Relaxed structures: Pb3Sn2Se5

Films of Pb3Sn2Se5 with (11-20) faces were cut to different thicknesses. Each has the bulk's composition, and bare surfaces. Indices refer to the conventional cell of the ordered crystal (R-3m). On the cubic axes of the simpler crystal in which Sn and Pb aren't told apart, (11-20) is of the type {110}. The in-plane lattice was held at the bulk's, and all atoms relaxed.

Pb3Sn2Se5 (R-3m), relaxed in r2SCAN:
{"group": "R-3m", "cell": {"a": 4.323, "c": 53.0}, "sites": [["Pb", "3a", 0, 0, 0], ["Pb", "6c", 0, 0, 0.2007], ["Se", "3b", 0, 0, 0.5], ["Se", "6c", 0, 0, 0.0984], ["Se", "6c", 0, 0, 0.2991], ["Sn", "6c", 0, 0, 0.3997]]}

Pb3Sn2Se5 (R-3m), relaxed in PBEsol:
{"group": "R-3m", "cell": {"a": 4.269, "c": 52.35}, "sites": [["Pb", "3a", 0, 0, 0], ["Pb", "6c", 0, 0, 0.2007], ["Se", "3b", 0, 0, 0.5], ["Se", "6c", 0, 0, 0.0984], ["Se", "6c", 0, 0, 0.2991], ["Sn", "6c", 0, 0, 0.3996]]}

The (11-20) surface of Pb3Sn2Se5 (R-3m), 4.3 Å film, relaxed in r2SCAN:
20
Lattice="17.8448 0 0 -1.0473 7.4141 0 0 0 15.1347" pbc="T T F"
Sn 14.191 0.765 6.534
Pb 6.786 2.182 6.511
Pb -0.524 3.707 6.502
Pb 10.011 5.233 6.511
Sn 2.606 6.649 6.534
Se 8.922 0 6.849
Se 1.62 1.5 6.838
Se 12.165 3.021 6.836
Se 4.633 4.393 6.836
Se 15.178 5.914 6.838
Se 5.157 0.686 8.299
Se 15.701 2.207 8.297
Se 8.399 3.707 8.285
Se 1.096 5.207 8.297
Se 11.641 6.728 8.299
Pb 0 0 8.633
Pb 10.535 1.525 8.624
Sn 3.13 2.942 8.601
Sn 13.668 4.472 8.601
Pb 6.262 5.889 8.624

The (11-20) surface of Pb3Sn2Se5 (R-3m), 4.3 Å film, relaxed in PBEsol:
20
Lattice="17.6234 0 0 -1.0343 7.322 0 0 0 15.1347" pbc="T T F"
Pb 6.699 2.166 6.544
Pb -0.517 3.661 6.532
Pb 9.89 5.156 6.544
Sn 14.012 0.74 6.562
Sn 2.577 6.582 6.562
Se 8.812 0 6.805
Se 1.6 1.483 6.802
Se 12.013 2.968 6.788
Se 4.577 4.354 6.788
Se 14.989 5.839 6.802
Se 5.094 0.693 8.347
Se 15.506 2.178 8.332
Se 8.295 3.661 8.329
Se 1.083 5.144 8.332
Se 11.495 6.629 8.347
Pb 0 0 8.603
Pb 10.408 1.495 8.591
Sn 3.094 2.921 8.572
Sn 13.495 4.401 8.572
Pb 6.182 5.827 8.591

The (11-20) surface of Pb3Sn2Se5 (R-3m), 6.4 Å film, relaxed in r2SCAN:
30
Lattice="17.8448 0 0 -1.0473 7.4141 0 0 0 17.2693" pbc="T T F"
Se 8.922 0 6.499
Pb -0.524 3.707 6.533
Sn 13.922 1.067 6.567
Se 1.522 1.65 6.61
Pb 6.916 1.969 6.625
Se 12.194 2.963 6.575
Se 4.603 4.451 6.575
Pb 9.882 5.445 6.625
Se 15.275 5.764 6.61
Sn 2.875 6.347 6.567
Pb 0 0 8.635
Se 5.236 0.711 8.635
Pb 10.608 1.598 8.635
Se 15.617 2.22 8.635
Sn 2.876 2.777 8.635
Se 8.399 3.707 8.635
Sn 13.921 4.637 8.635
Se 1.18 5.194 8.635
Pb 6.19 5.816 8.635
Se 11.562 6.703 8.635
Pb 6.916 1.969 10.645
Pb 9.882 5.445 10.645
Sn 13.922 1.067 10.702
Se 1.522 1.65 10.659
Se 12.194 2.963 10.694
Pb -0.524 3.707 10.736
Se 4.603 4.451 10.694
Se 15.275 5.764 10.659
Sn 2.875 6.347 10.702
Se 8.922 0 10.771

The (11-20) surface of Pb3Sn2Se5 (R-3m), 6.4 Å film, relaxed in PBEsol:
30
Lattice="17.6234 0 0 -1.0343 7.322 0 0 0 17.2693" pbc="T T F"
Se 8.812 0 6.524
Sn 13.824 0.924 6.616
Se 1.572 1.596 6.644
Pb 6.809 2.036 6.6
Pb -0.517 3.661 6.604
Pb 9.78 5.286 6.6
Se 15.017 5.726 6.644
Sn 2.765 6.398 6.616
Se 12.122 2.964 6.666
Se 4.467 4.358 6.666
Pb 0 0 8.635
Se 5.155 0.76 8.635
Pb 10.44 1.522 8.635
Se 15.451 2.176 8.635
Sn 2.946 2.821 8.635
Se 8.295 3.661 8.635
Sn 13.643 4.501 8.635
Se 1.138 5.146 8.635
Pb 6.149 5.8 8.635
Se 11.435 6.562 8.635
Se 1.572 1.596 10.625
Se 12.122 2.964 10.603
Se 4.467 4.358 10.603
Se 15.017 5.726 10.625
Se 8.812 0 10.745
Sn 13.824 0.924 10.653
Pb 6.809 2.036 10.67
Pb -0.517 3.661 10.666
Pb 9.78 5.286 10.67
Sn 2.765 6.398 10.653

The (11-20) surface of Pb3Sn2Se5 (R-3m), 8.5 Å film, relaxed in r2SCAN:
40
Lattice="17.8448 0 0 -1.0473 7.4141 0 0 0 19.404" pbc="T T F"
Pb -0.524 3.707 6.331
Sn 14.177 0.756 6.445
Pb 6.817 2.211 6.397
Pb 9.981 5.203 6.397
Sn 2.621 6.658 6.445
Se 8.922 0 6.591
Se 1.623 1.496 6.598
Se 12.167 2.997 6.595
Se 4.63 4.417 6.595
Se 15.174 5.918 6.598
Se 5.192 0.736 8.208
Se 15.731 2.228 8.187
Se 1.066 5.186 8.187
Se 11.605 6.678 8.208
Se 8.399 3.707 8.262
Pb 0 0 8.445
Pb 10.54 1.489 8.439
Sn 3.123 2.962 8.366
Sn 13.675 4.452 8.366
Pb 6.257 5.925 8.439
Sn 14.198 0.745 11.038
Pb 6.781 2.218 10.965
Pb -0.524 3.707 10.959
Pb 10.016 5.196 10.965
Sn 2.599 6.669 11.038
Se 8.922 0 11.142
Se 1.59 1.479 11.217
Se 12.129 2.971 11.196
Se 4.668 4.443 11.196
Se 15.208 5.935 11.217
Se 5.154 0.71 12.809
Se 15.698 2.211 12.806
Se 8.399 3.707 12.813
Se 1.1 5.203 12.806
Se 11.643 6.704 12.809
Pb 10.504 1.496 13.007
Sn 3.144 2.951 12.959
Sn 13.653 4.463 12.959
Pb 6.293 5.918 13.007
Pb 0 0 13.073

The (11-20) surface of Pb3Sn2Se5 (R-3m), 8.5 Å film, relaxed in PBEsol:
40
Lattice="17.6234 0 0 -1.0343 7.322 0 0 0 19.404" pbc="T T F"
Se 8.812 0 6.546
Pb -0.517 3.661 6.526
Sn 14.006 0.738 6.623
Se 1.615 1.48 6.597
Pb 6.71 2.184 6.557
Se 12.019 2.955 6.599
Se 4.57 4.367 6.599
Pb 9.879 5.138 6.557
Se 14.974 5.842 6.597
Sn 2.583 6.584 6.623
Se 5.121 0.728 8.425
Pb 10.392 1.46 8.438
Se 15.527 2.202 8.409
Sn 3.091 2.925 8.416
Se 8.295 3.661 8.422
Sn 13.498 4.397 8.416
Se 1.063 5.12 8.409
Pb 6.197 5.862 8.438
Se 11.468 6.594 8.425
Pb 0 0 8.456
Pb -0.517 3.661 10.948
Se 8.812 0 10.982
Sn 14.015 0.736 10.988
Se 1.58 1.459 10.995
Pb 6.714 2.201 10.966
Se 11.985 2.933 10.979
Se 4.604 4.389 10.979
Pb 9.875 5.121 10.966
Se 15.009 5.863 10.995
Sn 2.574 6.586 10.988
Se 5.088 0.706 12.805
Pb 10.397 1.477 12.847
Se 15.491 2.181 12.807
Sn 3.1 2.923 12.781
Sn 13.489 4.399 12.781
Se 1.098 5.141 12.807
Pb 6.193 5.845 12.847
Se 11.502 6.616 12.805
Pb 0 0 12.878
Se 8.295 3.661 12.858
